Computed properties of Li2Ag3Au3 (P-3m1)

Li2Ag3Au3 was modelled from LiAg3 (P63/mmc) by making a 2 + 2 superlattice of Ag and Au (0001) planes.

Method
VASP relaxed the cell in PBEsol, with PBE PAW potentials (Li_sv, Ag, Au), a 520 eV cutoff, Gaussian smearing of 0.1 eV. A copy was also relaxed with the machine-learned potential PET-MAD-S 1.6.

Computing times, on virtual CPUs of a shared server
Method | k-points | One run
PBEsol (VASP) | 7×7×4 | 2.1 min on 4 CPUs
PET-MAD-S 1.6 | n/a | under 1 s on 1 CPU
One run is the wall time to compute the 16-atom cell from scratch, at fixed geometry with those k-points, plus any analysis of its bands, orbitals and charges, which differs between methods.

The density of states is a broadened average over interpolated bands, and can be 20% or more from the value at the Fermi level itself.

Properties
Property | PBEsol | PET-MAD-S 1.6
Formation energy (eV/atom) | −0.258 | −0.247
Volume per atom (Å³) | 15.89 | 16.55
Bulk modulus (GPa) | n/a | 84
Density of states within 0.4 eV of E_F (states/eV per atom) | 0.25 | n/a

It has no band gap in PBEsol.

Stability
At 0 K, PET-MAD-S 1.6 finds no imaginary vibration in a supercell of 64 atoms.

Structure
The crystal is trigonal (P-3m1). Its primitive cell in fractional coordinates:
a, b, c = 5.576, 5.576, 9.441 Å; α, β, γ = 90°, 90°, 120°
Li 0.3333 0.6667 0.3658
Li 0.3333 0.6667 0.8833
Li 0.6667 0.3333 0.1342
Li 0.6667 0.3333 0.6167
Au 0.1677 0.8323 0.1215
Au 0.6646 0.8323 0.1215
Au 0.1677 0.3354 0.1215
Au 0.8323 0.1677 0.3785
Au 0.3354 0.1677 0.3785
Au 0.8323 0.6646 0.3785
Ag 0.1683 0.8317 0.6276
Ag 0.6633 0.8317 0.6276
Ag 0.1683 0.3367 0.6276
Ag 0.8317 0.1683 0.8724
Ag 0.3367 0.1683 0.8724
Ag 0.8317 0.6633 0.8724